Relaxed structures: VAu3

Films of VAu3 with (0001) faces were cut to different thicknesses. Each has the bulk's composition, and bare surfaces. The in-plane lattice was held at the bulk's, and all atoms relaxed.

The (0001) surface of VAu3 (P63/mmc), 4.6 Å film, spin-polarized, not the ground state, relaxed in r2SCAN (VASP):
8
Lattice="5.7817 0 0 -2.8908 5.0071 0 0 0 15.3024" pbc="T T F"
Au 1.439 0.831 6.321
Au 4.343 0.831 6.321
Au 2.891 3.346 6.321
V 0 3.338 6.727
V 2.891 1.669 8.576
Au 0 1.662 8.982
Au -1.452 4.176 8.982
Au 1.452 4.176 8.982

The (0001) surface of VAu3 (P63/mmc), 4.6 Å film, spin-polarized, not the ground state, relaxed in PBEsol (VASP):
8
Lattice="5.7308 0 0 -2.8654 4.963 0 0 0 15.3024" pbc="T T F"
Au 1.423 0.822 6.36
Au 4.307 0.822 6.36
Au 2.865 3.319 6.36
V 0 3.309 6.806
V 2.865 1.654 8.497
Au 0 1.644 8.942
Au -1.442 4.141 8.942
Au 1.442 4.141 8.942

The (0001) surface of VAu3 (P63/mmc), 6.9 Å film, spin-polarized, not the ground state, relaxed in r2SCAN (VASP):
12
Lattice="5.7817 0 0 -2.8908 5.0071 0 0 0 17.6048" pbc="T T F"
Au 1.458 0.842 6.37
Au 4.323 0.842 6.37
Au 2.891 3.323 6.37
V 0 3.338 6.548
Au 0 1.685 8.802
V 2.891 1.669 8.802
Au -1.432 4.165 8.802
Au 1.432 4.165 8.802
V 0 3.338 11.057
Au 1.458 0.842 11.235
Au 4.323 0.842 11.235
Au 2.891 3.323 11.235

The (0001) surface of VAu3 (P63/mmc), 6.9 Å film, spin-polarized, not the ground state, relaxed in PBEsol (VASP):
12
Lattice="5.7308 0 0 -2.8654 4.963 0 0 0 17.6048" pbc="T T F"
Au 1.446 0.835 6.439
Au 4.284 0.835 6.439
Au 2.865 3.293 6.439
V 0 3.309 6.6
Au 0 1.673 8.802
V 2.865 1.654 8.802
Au -1.417 4.127 8.802
Au 1.417 4.127 8.802
V 0 3.309 11.005
Au 1.446 0.835 11.165
Au 4.284 0.835 11.165
Au 2.865 3.293 11.165

The (0001) surface of VAu3 (P63/mmc), 9.2 Å film, spin-polarized, not the ground state, relaxed in r2SCAN (VASP):
16
Lattice="5.7817 0 0 -2.8908 5.0071 0 0 0 19.9072" pbc="T T F"
Au 1.453 0.839 6.348
Au 4.329 0.839 6.348
Au 2.891 3.329 6.348
V 0 3.338 6.52
V 2.891 1.669 8.712
Au 0 1.695 8.793
Au -1.423 4.16 8.793
Au 1.423 4.16 8.793
Au 1.468 0.847 11.114
Au 4.314 0.847 11.114
Au 2.891 3.313 11.114
V 0 3.338 11.195
V 2.891 1.669 13.387
Au 0 1.678 13.559
Au -1.438 4.168 13.559
Au 1.438 4.168 13.559
